Relaxed structures: BaSi2

The amount of Cs in BaSi2 was varied, by putting it in place of one Ba atom (11-fold site) in cells of 48 and 24 atoms. In each cell the atoms and the lattice relaxed.

Cs substituting for Ba (11-fold site) in BaSi2 (Pnma), 6.25% Cs, relaxed in r2SCAN (our DFT code):
48
Lattice="-9.0273 6.7943 -0.0199 9.0273 6.7943 0.0199 -0.0258 -6.7943 -11.6393" pbc="T T T"
Si -6.334 -1.705 -11.269
Si 2.694 -1.693 -11.249
Si -0.867 1.699 -10.672
Si -0.776 -5.096 -10.583
Ba -6.018 1.699 -10.556
Ba 3.072 1.699 -10.534
Si -2.843 0.504 -10.077
Si -2.843 2.893 -10.077
Si 6.276 0.492 -9.943
Si 6.276 2.905 -9.943
Ba -0.156 -1.619 -9.361
Ba -0.156 5.016 -9.361
Ba -4.614 5.052 -8.054
Ba 4.414 5.14 -8.034
Si 1.886 0.499 -7.514
Si -7.344 2.899 -7.524
Si 1.886 2.899 -7.514
Si 1.684 7.293 -7.504
Si -5.361 1.699 -6.921
Cs -1.557 1.699 -6.925
Si 3.877 1.699 -6.911
Ba 7.535 1.699 -6.887
Si -1.766 -1.774 -6.132
Si -1.766 5.171 -6.132
Si 1.88 1.699 -5.477
Si 1.729 8.493 -5.446
Ba -7.595 5.087 -4.725
Si -3.739 5.107 -4.737
Ba 1.432 5.104 -4.705
Si 5.289 5.085 -4.717
Si -1.734 -0.577 -4.078
Si 7.225 3.823 -4.058
Si -1.734 3.974 -4.078
Si -1.802 6.368 -4.078
Ba -4.374 1.699 -3.64
Ba 4.614 1.699 -3.557
Ba 0.113 1.699 -2.253
Ba 0.117 8.493 -2.248
Si -6.283 3.897 -1.698
Si 2.724 3.9 -1.668
Si -6.304 6.291 -1.688
Si 2.744 6.294 -1.678
Ba -3.083 5.107 -1.119
Ba 5.944 5.084 -1.099
Si 0.753 5.113 -1.035
Si 0.753 11.873 -1.035
Si -2.783 8.493 -0.497
Si 6.297 8.493 -0.355

Cs substituting for Ba (11-fold site) in BaSi2 (Pnma), 6.25% Cs, relaxed in PBEsol (our DFT code):
48
Lattice="-8.8388 6.6644 -0.0271 8.8388 6.6644 0.0271 -0.0351 -6.6644 -11.3721" pbc="T T T"
Si -6.168 -1.67 -10.987
Si 2.671 -1.662 -10.96
Si -0.849 1.666 -10.399
Si -0.764 -4.998 -10.298
Ba -5.921 1.666 -10.326
Ba 2.964 1.666 -10.294
Si -2.84 0.469 -9.821
Si -2.84 2.863 -9.821
Si 6.077 0.458 -9.678
Si 6.077 2.874 -9.678
Ba -0.189 -1.597 -9.184
Ba -0.189 4.93 -9.184
Ba -4.551 4.958 -7.834
Ba 4.288 5.038 -7.807
Si 1.775 0.465 -7.367
Si -7.243 2.87 -7.383
Si 1.775 2.867 -7.367
Si 1.596 7.126 -7.356
Si -5.245 1.666 -6.805
Cs -1.551 1.666 -6.761
Si 3.79 1.666 -6.799
Ba 7.356 1.666 -6.72
Si -1.695 -1.74 -6.02
Si -1.695 5.072 -6.02
Si 1.792 1.666 -5.321
Si 1.651 8.331 -5.291
Ba -7.415 4.988 -4.626
Si -3.675 5.016 -4.592
Ba 1.424 5.008 -4.598
Si 5.164 4.981 -4.565
Si -1.656 -0.54 -3.96
Si -1.656 3.872 -3.96
Si -1.714 6.275 -3.959
Si 7.124 3.722 -3.932
Ba -4.258 1.666 -3.597
Ba 4.535 1.666 -3.523
Ba 0.136 1.666 -2.161
Ba 0.149 8.331 -2.159
Si -6.098 3.798 -1.691
Si 2.724 3.798 -1.653
Si -6.114 6.199 -1.68
Si 2.741 6.199 -1.664
Ba -2.993 5.008 -1.085
Ba 5.846 4.989 -1.058
Si 0.731 5.012 -1.05
Si 0.731 11.649 -1.05
Si -2.766 8.331 -0.518
Si 6.125 8.331 -0.368

Cs substituting for Ba (11-fold site) in BaSi2 (Pnma), 6.25% Cs, relaxed in HSE06 (VASP):
48
Lattice="-8.9692 6.7581 -0.0213 8.9692 6.7581 0.0213 -0.0275 -6.7581 -11.5856" pbc="T T T"
Si -6.285 -1.695 -11.216
Si 2.684 -1.684 -11.194
Si -0.861 1.69 -10.616
Si -0.771 -5.069 -10.517
Ba -5.98 1.69 -10.505
Ba 3.045 1.69 -10.483
Si -2.837 0.498 -10.028
Si -2.837 2.881 -10.028
Si 6.223 0.484 -9.89
Si 6.223 2.895 -9.89
Ba -0.161 -1.61 -9.324
Ba -0.161 4.989 -9.324
Ba -4.591 5.023 -8.01
Ba 4.378 5.114 -7.989
Si 1.869 0.492 -7.486
Si -7.309 2.887 -7.493
Si 1.869 2.888 -7.486
Si 1.66 7.25 -7.472
Si -5.328 1.69 -6.898
Cs -1.548 1.69 -6.898
Si 3.865 1.69 -6.905
Ba 7.487 1.69 -6.854
Si -1.749 -1.766 -6.104
Si -1.749 5.145 -6.104
Si 1.866 1.69 -5.456
Si 1.704 8.448 -5.417
Ba -7.547 5.055 -4.696
Si -3.721 5.079 -4.704
Ba 1.422 5.082 -4.675
Si 5.248 5.058 -4.683
Si -1.715 -0.57 -4.055
Si -1.715 3.949 -4.055
Si -1.784 6.34 -4.054
Si 7.185 3.798 -4.033
Ba -4.343 1.69 -3.631
Ba 4.586 1.69 -3.551
Ba 0.116 1.69 -2.232
Ba 0.121 8.448 -2.229
Si -6.231 3.874 -1.695
Si 2.718 3.874 -1.663
Si -6.252 6.263 -1.685
Si 2.738 6.263 -1.674
Ba -3.06 5.082 -1.119
Ba 5.909 5.055 -1.097
Si 0.746 5.084 -1.041
Si 0.746 11.811 -1.041
Si -2.775 8.448 -0.501
Si 6.244 8.448 -0.351

Cs substituting for Ba (11-fold site) in BaSi2 (Pnma), 12.5% Cs, relaxed in r2SCAN (our DFT code):
24
Lattice="0 -6.818 0 -9.06 0 -0.037 -0.0477 0 -11.6685" pbc="T T T"
Si -6.377 -1.704 -11.322
Si -0.881 -5.113 -10.697
Ba -6.046 -5.113 -10.591
Si -2.851 -6.318 -10.1
Si -2.851 -3.909 -10.1
Ba -0.182 -1.704 -9.361
Ba -4.608 -1.704 -8.053
Si -7.249 -6.318 -7.57
Si -7.249 -3.909 -7.57
Si -5.258 -5.113 -6.989
Cs -1.579 -5.113 -6.948
Si -1.731 -1.704 -6.065
Si -7.241 -5.113 -5.534
Ba -7.623 -1.704 -4.747
Si -3.739 -1.704 -4.702
Si -1.783 -2.911 -4.03
Si -1.783 -0.498 -4.03
Ba -4.406 -5.113 -3.651
Ba -8.955 -5.113 -2.302
Si -6.335 -2.907 -1.711
Si -6.335 -0.502 -1.711
Si -8.316 -1.704 -1.078
Ba -3.103 -1.704 -1.12
Si -2.812 -5.113 -0.483

Cs substituting for Ba (11-fold site) in BaSi2 (Pnma), 12.5% Cs, relaxed in PBEsol (our DFT code):
24
Lattice="0 -6.6849 0 -8.8579 0 -0.0531 -0.0685 0 -11.4046" pbc="T T T"
Si -6.211 -1.671 -11.049
Ba -5.966 -5.014 -10.369
Si -0.874 -5.014 -10.425
Si -2.862 -6.219 -9.846
Si -2.862 -3.808 -9.846
Ba -0.223 -1.671 -9.186
Ba -4.548 -1.671 -7.843
Si -7.163 -6.22 -7.435
Si -7.163 -3.807 -7.435
Si -5.152 -5.014 -6.893
Cs -1.583 -5.014 -6.787
Si -1.661 -1.671 -5.962
Si -7.133 -5.014 -5.392
Ba -7.429 -1.671 -4.65
Si -3.675 -1.671 -4.568
Si -1.699 -2.881 -3.917
Si -1.699 -0.462 -3.917
Ba -4.293 -5.014 -3.625
Ba -8.724 -5.014 -2.229
Si -6.133 -2.877 -1.709
Si -6.133 -0.465 -1.709
Si -8.137 -1.671 -1.108
Ba -3.002 -1.671 -1.088
Si -2.79 -5.014 -0.505

Cs substituting for Ba (11-fold site) in BaSi2 (Pnma), 12.5% Cs, relaxed in HSE06 (VASP):
24
Lattice="0 -6.7919 0 -9.023 0 -0.0486 -0.0628 0 -11.5767" pbc="T T T"
Si -6.36 -1.698 -11.226
Si -0.897 -5.094 -10.582
Ba -6.048 -5.094 -10.534
Si -2.861 -6.305 -10.019
Si -2.861 -3.883 -10.019
Ba -0.197 -1.698 -9.288
Ba -4.605 -1.698 -7.99
Si -7.227 -6.301 -7.529
Si -7.227 -3.887 -7.529
Si -5.23 -5.094 -6.998
Cs -1.582 -5.094 -6.882
Si -1.721 -1.698 -6.028
Si -7.221 -5.094 -5.508
Ba -7.617 -1.698 -4.701
Si -3.721 -1.698 -4.68
Si -1.767 -2.898 -3.986
Si -1.767 -0.498 -3.986
Ba -4.386 -5.094 -3.649
Ba -8.92 -5.094 -2.275
Si -6.298 -2.895 -1.712
Si -6.298 -0.501 -1.712
Si -8.276 -1.698 -1.062
Ba -3.114 -1.698 -1.128
Si -2.827 -5.094 -0.479
